Relaxed structures: WPCl

Hydrostatic pressure was applied to WPCl. The atoms and the lattice relaxed at each pressure.

WPCl (P-6m2), at 0.5 GPa, relaxed in PBE+D3(BJ) (GPAW):
{"group": "P-6m2", "cell": {"a": 3.005, "c": 12.85}, "sites": [["Cl", "2i", "2/3", "1/3", 0.3577], ["P", "2g", 0, 0, 0.138], ["W", "1b", 0, 0, 0.5], ["W", "1e", "2/3", "1/3", 0]]}

WPCl (P-6m2), at 1 GPa, relaxed in PBE+D3(BJ) (GPAW):
{"group": "P-6m2", "cell": {"a": 3.0, "c": 12.792}, "sites": [["Cl", "2i", "2/3", "1/3", 0.3571], ["P", "2g", 0, 0, 0.1387], ["W", "1b", 0, 0, 0.5], ["W", "1e", "2/3", "1/3", 0]]}

WPCl (P-6m2), at 2 GPa, relaxed in PBE+D3(BJ) (GPAW):
{"group": "P-6m2", "cell": {"a": 2.992, "c": 12.688}, "sites": [["Cl", "2i", "2/3", "1/3", 0.356], ["P", "2g", 0, 0, 0.1398], ["W", "1b", 0, 0, 0.5], ["W", "1e", "2/3", "1/3", 0]]}
